Hf2VTiO8 (Pmm2)

This crystal was built from Hf2ZrTiO8 (Pmm2; itself made from HfO2 by substitution) by replacing Zr by V.

Method
The geometry is from PBEsol (420 eV cutoff) under symmetry constraints. Values from the machine-learned potential SevenNet-l3i5 follow a separate relaxation.

Computing times, on virtual CPUs of a shared Intel Xeon (Granite Rapids) server
Method | k-points | One run
PBEsol | 9×9×3 | 2.9 min on 2 CPUs
r2SCAN | 9×9×3 | 4.8 min on 2 CPUs
HSE06 | 5×5×2 | 4.2 min on 4 CPUs
SevenNet-l3i5 | n/a | under 1 s on 1 CPU
One run is the wall time to compute the 12-atom cell from scratch, at fixed geometry with those k-points, plus any analysis of its bands, orbitals and charges, which differs between methods.

A machine-learned potential finds that this structure, once disturbed, distorts and gains at least 85 meV per atom. PBEsol often misses the gap of magnetic compounds like this one. Bulk Hf2VTiO8 was computed with parallel spins. At its relaxed geometry under PBEsol, the lower of two antiparallel starts ends within 15 meV per magnetic atom, so the true order is left open.

Structure
The crystal is orthorhombic, Pmm2 (No. 25), with a = 3.440 Å, b = 3.475 Å, c = 10.208 Å. Its sites are O 1c (1/2, 0, 0.6445), 1b (0, 1/2, 0.5818), 1b (0, 1/2, 0.8454), 1c (1/2, 0, 0.9029), 1c (1/2, 0, 0.1681), 1b (0, 1/2, 0.1032), 1b (0, 1/2, 0.3424), 1c (1/2, 0, 0.4111); Ti 1d (1/2, 1/2, 0.2553); V 1a (0, 0, 0.4965); Hf 1d (1/2, 1/2, 0.7438), 1a (0, 0, 0.0049). Hf has 8 O at 2.01 to 2.39 Å; Ti has 8 O at 1.94 to 2.36 Å; V has 8 O at 1.93 to 2.34 Å.

Properties
Property | PBEsol | SevenNet-l3i5
Formation energy (eV/atom) | −3.007 | n/a
Spin moment per atom (μB) | 0.08 | n/a
Volume per atom (Å³) | 10.17 | 10.67

It has no band gap in PBEsol.

Stability
At 0 K, SevenNet-l3i5 finds it unstable, with imaginary vibration at the zone centre (down to 144i cm⁻¹).